SnGe7C4 (P3m1)

This crystal was built from SnGe7Si4 (P3m1; itself made from Ge by substitution) by replacing Si by C.

How was it computed?
The geometry is from r2SCAN (our DFT code, 500 eV cutoff) under symmetry constraints. Values from the hybrid HSE06 (our DFT code) and PBEsol (our DFT code) follow a separate relaxation.

Computing times, on virtual CPUs of a shared AMD EPYC server
Method | k-points | One run
r2SCAN (our DFT code) | 10×10×2 | 62 s on 1 CPU
PBEsol (our DFT code) | 10×10×2 | 37 s on 1 CPU
r2SCAN+rVV10 (our DFT code) | 10×10×2 | 51 s on 1 CPU
HSE06 (our DFT code) | 10×10×2 | 2.8 min on 6 CPUs
One run is the wall time to compute the 12-atom cell from scratch, at fixed geometry with those k-points, plus any analysis of its bands, orbitals and charges, which differs between methods.

The formation energy's elemental references include diamond-cubic C. HSE06 tends to make a metal's bands too wide and its moments too large, so a GGA is often nearer to measurement. The density of states is a broadened average over interpolated bands, and can be 20% or more from the value at the Fermi level itself.

Where are the atoms?
The crystal is trigonal (P3m1). Its primitive cell in fractional coordinates:
a, b, c = 3.523, 3.523, 17.813 Å; α, β, γ = 90°, 90°, 120°
C 0.3333 0.6667 0.1985
C 0.6667 0.3333 0.4824
C 0.3333 0.6667 0.6483
C 0.6667 0.3333 0.7948
Ge 0.6667 0.3333 0.0273
Ge 0.6667 0.3333 0.1642
Ge 0.3333 0.6667 0.3102
Ge 0.6667 0.3333 0.3718
Ge 0.6667 0.3333 0.6827
Ge 0.3333 0.6667 0.8288
Ge 0.3333 0.6667 0.9661
Sn 0.3333 0.6667 0.5249

What does the calculation predict?
Formation energy (eV/atom): r2SCAN gives 0.605, HSE06 gives 0.655, PBEsol gives 0.610
Volume per atom (Å³): r2SCAN gives 15.95, HSE06 gives 15.85, PBEsol gives 15.82
Bulk modulus (GPa): PBEsol gives 110
Density of states within 0.4 eV of E_F (states/eV per atom): r2SCAN gives 0.14, HSE06 gives 0.11, PBEsol gives 0.17

It has no band gap in r2SCAN. It has none in HSE06 either. BLYP in the program VASP disagrees on the volume per atom, giving 17.46 Å³.

What is known of its stability?
At 0 K, r2SCAN finds no imaginary vibration at the zone centre. In r2SCAN it is unstable against its elements.